Relaxed structures: Na2TlInBr4

In Na2TlInBr4, every Br atom was replaced by Cl or I. Each began in the structure of Na2TlInBr4, and the atoms and the lattice relaxed within its symmetry.

Na2TlInBr4 (Imma), relaxed in HSE06 (VASP):
{"group": "Imma", "cell": {"a": 9.007, "b": 9.019, "c": 12.746}, "sites": [["Br", "8h", 0, 0.0208, 0.7388], ["Br", "8i", 0.2279, 0.25, 0.5102], ["In", "4c", 0.25, 0.25, 0.25], ["Na", "4b", 0, 0, 0.5], ["Na", "4d", 0.25, 0.25, 0.75], ["Tl", "4a", 0, 0, 0]]}

Na2TlInBr4 (Imma), relaxed in r2SCAN (VASP):
{"group": "Imma", "cell": {"a": 8.92, "b": 8.931, "c": 12.622}, "sites": [["Br", "8h", 0, 0.0221, 0.7618], ["Br", "8i", 0.2268, 0.25, 0.9892], ["In", "4c", 0.25, 0.25, 0.25], ["Na", "4a", 0, 0, 0], ["Na", "4d", 0.25, 0.25, 0.75], ["Tl", "4b", 0, 0, 0.5]]}

Na2TlInCl4 (Imma), relaxed in PBEsol (VASP):
{"group": "Imma", "cell": {"a": 8.42, "b": 8.452, "c": 11.929}, "sites": [["Cl", "8h", 0, 0.023, 0.7624], ["Cl", "8i", 0.2257, 0.25, 0.9889], ["In", "4c", 0.25, 0.25, 0.25], ["Na", "4a", 0, 0, 0], ["Na", "4d", 0.25, 0.25, 0.75], ["Tl", "4b", 0, 0, 0.5]]}

Na2TlInCl4 (Imma), relaxed in r2SCAN (VASP):
{"group": "Imma", "cell": {"a": 8.481, "b": 8.513, "c": 12.014}, "sites": [["Cl", "8h", 0, 0.0259, 0.7638], ["Cl", "8i", 0.2231, 0.25, 0.9875], ["In", "4c", 0.25, 0.25, 0.25], ["Na", "4a", 0, 0, 0], ["Na", "4d", 0.25, 0.25, 0.75], ["Tl", "4b", 0, 0, 0.5]]}

Na2TlInI4 (Imma), relaxed in PBEsol (VASP):
{"group": "Imma", "cell": {"a": 9.396, "b": 9.41, "c": 13.297}, "sites": [["I", "8h", 0, 0.0156, 0.2431], ["I", "8i", 0.2363, 0.25, 0.0078], ["In", "4b", 0, 0, 0.5], ["Na", "4a", 0, 0, 0], ["Na", "4c", 0.25, 0.25, 0.25], ["Tl", "4d", 0.25, 0.25, 0.75]]}

Na2TlInI4 (Imma), relaxed in r2SCAN (VASP):
{"group": "Imma", "cell": {"a": 9.547, "b": 9.556, "c": 13.507}, "sites": [["I", "8h", 0, 0.0179, 0.2418], ["I", "8i", 0.2336, 0.25, 0.009], ["In", "4b", 0, 0, 0.5], ["Na", "4a", 0, 0, 0], ["Na", "4c", 0.25, 0.25, 0.25], ["Tl", "4d", 0.25, 0.25, 0.75]]}

Na2TlInCl4 (Imma), held on the lattice of Na2TlInBr4, relaxed in HSE06 (VASP):
{"group": "Imma", "cell": {"a": 9.007, "b": 9.019, "c": 12.745}, "sites": [["Cl", "8h", 0, 0.0204, 0.7609], ["Cl", "8i", 0.2289, 0.25, 0.9904], ["In", "4c", 0.25, 0.25, 0.25], ["Na", "4a", 0, 0, 0], ["Na", "4d", 0.25, 0.25, 0.75], ["Tl", "4b", 0, 0, 0.5]]}

Na2TlInCl4 (Imma), held on the lattice of Na2TlInBr4, relaxed in PBEsol (VASP):
{"group": "Imma", "cell": {"a": 8.831, "b": 8.839, "c": 12.494}, "sites": [["Cl", "8h", 0, 0.0183, 0.74], ["Cl", "8i", 0.2306, 0.25, 0.5087], ["In", "4c", 0.25, 0.25, 0.25], ["Na", "4b", 0, 0, 0.5], ["Na", "4d", 0.25, 0.25, 0.75], ["Tl", "4a", 0, 0, 0]]}

Na2TlInCl4 (Imma), held on the lattice of Na2TlInBr4, relaxed in r2SCAN (VASP):
{"group": "Imma", "cell": {"a": 8.92, "b": 8.931, "c": 12.622}, "sites": [["Cl", "8h", 0, 0.0219, 0.7385], ["Cl", "8i", 0.2276, 0.25, 0.5104], ["In", "4c", 0.25, 0.25, 0.25], ["Na", "4b", 0, 0, 0.5], ["Na", "4d", 0.25, 0.25, 0.75], ["Tl", "4a", 0, 0, 0]]}
